Relaxed structures: Ca2ZrSnPN3

In Ca2ZrSnPN3, every Zr atom was replaced by Ti or Hf. Each began in the structure of Ca2ZrSnPN3, and the atoms and the lattice relaxed within its symmetry.

Ca2TiSnPN3 (Pm), relaxed in PBEsol (VASP):
{"group": "Pm", "cell": {"a": 6.105, "b": 3.277, "c": 6.275, "beta": 111.13}, "sites": [["Ca", "1a", 0.0513, 0, 0.0277], ["Ca", "1b", 0.0089, 0.5, 0.5309], ["N", "1a", 0.2895, 0, 0.7708], ["N", "1b", 0.2543, 0.5, 0.3051], ["N", "1b", 0.7111, 0.5, 0.7447], ["P", "1a", 0.7017, 0, 0.2152], ["Sn", "1a", 0.4749, 0, 0.4923], ["Ti", "1b", 0.5081, 0.5, 0.9132]]}

Ca2HfSnPN3 (Pm), relaxed in PBEsol (VASP):
{"group": "Pm", "cell": {"a": 6.253, "b": 3.351, "c": 6.278, "beta": 110.35}, "sites": [["Ca", "1a", 0.0483, 0, 0.0295], ["Ca", "1b", 0.0136, 0.5, 0.5303], ["Hf", "1b", 0.4957, 0.5, 0.9247], ["N", "1a", 0.2735, 0, 0.7792], ["N", "1b", 0.2644, 0.5, 0.296], ["N", "1b", 0.6959, 0.5, 0.7277], ["P", "1a", 0.7234, 0, 0.2291], ["Sn", "1a", 0.4853, 0, 0.4836]]}

Ca2TiSnPN3 (Pm), held on the lattice of Ca2ZrSnPN3, relaxed in r2SCAN (VASP):
{"group": "Pm", "cell": {"a": 6.346, "b": 3.377, "c": 6.373, "beta": 110.69}, "sites": [["Ca", "1a", 0.0545, 0, 0.0344], ["Ca", "1b", 0.0133, 0.5, 0.5296], ["N", "1a", 0.2953, 0, 0.771], ["N", "1b", 0.2563, 0.5, 0.3088], ["N", "1b", 0.6999, 0.5, 0.7398], ["P", "1a", 0.6994, 0, 0.2159], ["Sn", "1a", 0.4711, 0, 0.4894], ["Ti", "1b", 0.5101, 0.5, 0.911]]}

Ca2TiSnPN3 (Pm), held on the lattice of Ca2ZrSnPN3, relaxed in PBEsol (VASP):
{"group": "Pm", "cell": {"a": 6.274, "b": 3.363, "c": 6.306, "beta": 110.32}, "sites": [["Ca", "1a", 0.0547, 0, 0.0334], ["Ca", "1b", 0.0119, 0.5, 0.5303], ["N", "1a", 0.2948, 0, 0.7704], ["N", "1b", 0.2539, 0.5, 0.3048], ["N", "1b", 0.7048, 0.5, 0.7437], ["P", "1a", 0.7008, 0, 0.2162], ["Sn", "1a", 0.4696, 0, 0.4899], ["Ti", "1b", 0.5095, 0.5, 0.9113]]}
